Monoclinic PtC4H8O8 from first principles

PtC4H8O8 was modelled from NiC4H8O8 (C2/c) by replacing Ni by Pt.

The geometry is from r2SCAN+rVV10 (our DFT code, 500 eV cutoff) under symmetry constraints. Single-point runs followed with the hybrid HSE06 (our DFT code).

Computing times, on virtual CPUs of a shared AMD EPYC server
Method | k-points | One run
r2SCAN+rVV10 (our DFT code) | 5×5×5 | 1.7 min on 2 CPUs
r2SCAN (our DFT code) | 5×5×5 | 1.9 min on 4 CPUs
HSE06 (our DFT code) | 3×3×3 | 94 s on 2 CPUs
DD-RSH-CAM (our DFT code) | 3×3×3 | 2.9 min on 2 CPUs
One run is the wall time to compute the 42-atom cell from scratch, at fixed geometry with those k-points, plus any analysis of its bands, orbitals and charges, which differs between methods. One run of DD-RSH-CAM (our DFT code) leaves out the run for its permittivity.

An atom moved by 0.8 Å as the cell relaxed, so its bonds may not be those that it was built with. A machine-learned potential finds that this structure, once disturbed, distorts and gains at least 27 meV per atom. Spin-orbit coupling is left out of the properties listed below, though the crystal holds Pt. The formation energy's elemental references include diamond-cubic C.

Monoclinic, C2/c (No. 15), with a = 9.722 Å, b = 12.349 Å, c = 6.651 Å, β = 108.1°
H 8f (0.094, 0.5460, 0.019), 8f (0.398, 0.1045, 0.276), 8f (0.092, 0.2749, 0.107), 8f (0.237, 0.3406, 0.135)
C 8f (0.029, 0.0797, 0.496), 8f (0.399, 0.4761, 0.013)
O 8f (0.060, 0.1792, 0.492), 8f (0.281, 0.4504, 0.031), 8f (0.043, 0.5986, 0.078), 8f (0.196, 0.2745, 0.183)
Pt 4d (1/4, 3/4, 0)

At 0 K, rVV10 in our DFT code finds it unstable, with imaginary vibration at the zone centre (down to 405i cm⁻¹).

Property | Method and value
Band gap (eV) | r2SCAN+rVV10 gives 1.90, HSE06 gives 3.07
Formation energy (eV/atom) | r2SCAN+rVV10 gives −0.759
Volume per atom (Å³) | r2SCAN+rVV10 gives 9.03
Harmonic-mean electron mass (m_e) | r2SCAN+rVV10 gives 1.363

In r2SCAN+rVV10 the valence edge is mainly Pt d and O p; the conduction edge is mainly C p and O p. In VASP, rVV10 gives a harmonic-mean electron mass of 1.514 m_e (while in our DFT code it gives 1.693 m_e). The hybrid DD-RSH-CAM in our DFT code disagrees on the band gap, giving 4.49 eV. VdW-DF2 in the program VASP disagrees on the volume per atom, giving 9.92 Å³. Local-orbital vdW-DF-C09 in the program SIESTA has no result, as its relaxation didn't settle in 14 steps.